Relaxed structures: Pt

In pure Pt, one Pt atom in 32 was replaced by Rh or Au. All runs used one cell of 32 atoms, in which the atoms and the lattice relaxed.

Pt (I4/mmm), relaxed in r2SCAN:
{"group": "I4/mmm", "cell": {"a": 3.378, "c": 2.712}, "sites": [["Pt", "2a", 0, 0, 0]]}

Rh substituting for Pt in Pt (I4/mmm), 1 in 32, relaxed in r2SCAN:
{"group": "I4/mmm", "cell": {"a": 9.546, "c": 10.836}, "sites": [["Pt", "2b", 0, 0, 0.5], ["Pt", "4c", 0, 0.5, 0], ["Pt", "4d", 0, 0.5, 0.25], ["Pt", "4e", 0, 0, 0.2479], ["Pt", "8f", 0.25, 0.25, 0.25], ["Pt", "8h", 0.2496, 0.2496, 0], ["Pt", "16n", 0, 0.2486, 0.1244], ["Pt", "16n", 0, 0.2496, 0.375], ["Rh", "2a", 0, 0, 0]]}

Rh substituting for Pt in Pt (I4/mmm), 1 in 32, relaxed in PBEsol:
{"group": "I4/mmm", "cell": {"a": 9.476, "c": 10.801}, "sites": [["Pt", "2b", 0, 0, 0.5], ["Pt", "4c", 0, 0.5, 0], ["Pt", "4d", 0, 0.5, 0.25], ["Pt", "4e", 0, 0, 0.248], ["Pt", "8f", 0.25, 0.25, 0.25], ["Pt", "8h", 0.2496, 0.2496, 0], ["Pt", "16n", 0, 0.2486, 0.1245], ["Pt", "16n", 0, 0.2496, 0.375], ["Rh", "2a", 0, 0, 0]]}

Au substituting for Pt in Pt (I4/mmm), 1 in 32, relaxed in r2SCAN:
{"group": "I4/mmm", "cell": {"a": 9.567, "c": 10.864}, "sites": [["Au", "2a", 0, 0, 0], ["Pt", "2b", 0, 0, 0.5], ["Pt", "4c", 0, 0.5, 0], ["Pt", "4d", 0, 0.5, 0.25], ["Pt", "4e", 0, 0, 0.2516], ["Pt", "8f", 0.25, 0.25, 0.25], ["Pt", "8h", 0.2494, 0.2494, 0], ["Pt", "16n", 0, 0.2503, 0.3751], ["Pt", "16n", 0, 0.252, 0.1261]]}

Au substituting for Pt in Pt (I4/mmm), 1 in 32, relaxed in PBEsol:
{"group": "I4/mmm", "cell": {"a": 9.495, "c": 10.831}, "sites": [["Au", "2a", 0, 0, 0], ["Pt", "2b", 0, 0, 0.5], ["Pt", "4c", 0, 0.5, 0], ["Pt", "4d", 0, 0.5, 0.25], ["Pt", "4e", 0, 0, 0.2517], ["Pt", "8f", 0.25, 0.25, 0.25], ["Pt", "8h", 0.2496, 0.2496, 0], ["Pt", "16n", 0, 0.2503, 0.3751], ["Pt", "16n", 0, 0.2518, 0.126]]}
